Computed properties of Rb2InLaS4 (P2/m)

This crystal was built from Rb2YScS4 (P2/m) by replacing Y by In, then replacing Sc by La.

Structure relaxed by r2SCAN in our DFT code. Also run on that structure: the hybrid HSE06 (our DFT code) and Hartree-Fock+SOC (our DFT code). Relaxed separately: PBEsol (our DFT code).

Computing times, on virtual CPUs of a shared AMD EPYC server
Method | k-points | One run
r2SCAN (our DFT code) | 4×6×3 | 52 s on 1 CPU
PBEsol (our DFT code) | 4×6×3 | 31 s on 1 CPU
SCAN (VASP) | 4×6×3 | not given
HSE06 (our DFT code) | 2×4×2 | 58 s on 1 CPU
Hartree-Fock+SOC (our DFT code) | 2×4×2 | 9.6 min on 2 CPUs
One run is the wall time to compute the 8-atom cell from scratch, at fixed geometry with those k-points, plus any analysis of its bands, orbitals and charges, which differs between methods.

The formation energy's elemental references include the S8 molecule. Hartree-Fock is exact exchange with no correlation, and so no screening. Hartree-Fock typically makes a semiconductor's gap 5.9 eV too wide.

The crystal is monoclinic (P2/m). Its primitive cell in POSCAR format:
Rb2InLaS4
1.0
7.1182 0 -0.0277
0 4.126 0
-2.4005 0 7.7087
S La Rb In
4 1 2 1
Direct
0.2109 0 0.6899
0.7891 0 0.3101
0.2511 0.5 0.3009
0.7489 0.5 0.6991
0.5 0 0.5
0 0 0
0.5 0.5 0
0 0.5 0.5

Rb has 6 S at 3.28 to 3.41 Å; La has 6 S at 2.87 to 2.91 Å; In has 6 S at 2.73 to 2.74 Å.

Band gap (eV): r2SCAN gives 1.68, HSE06 gives 2.18, PBEsol gives 1.21, Hartree-Fock+SOC gives 8.35
Formation energy (eV/atom): r2SCAN gives −1.605, PBEsol gives −1.367
Volume per atom (Å³): r2SCAN gives 28.27, PBEsol gives 27.38
Mean static permittivity: r2SCAN gives 15.3
Bulk modulus (GPa): PBEsol gives 43
Harmonic-mean electron mass (m_e): r2SCAN gives 0.273, PBEsol gives 0.236
Harmonic-mean hole mass (m_e): r2SCAN gives 0.72, PBEsol gives 0.63
Mean electronic permittivity: r2SCAN gives 4.84
Shear modulus (GPa): PBEsol gives 21
Debye temperature from elasticity (K): PBEsol gives 246
Highest TO phonon at Γ (cm⁻¹): r2SCAN gives 276, PBEsol gives 270

In r2SCAN the gap is direct; the valence edge is mainly S p.

At 0 K, r2SCAN finds no imaginary vibration at the zone centre.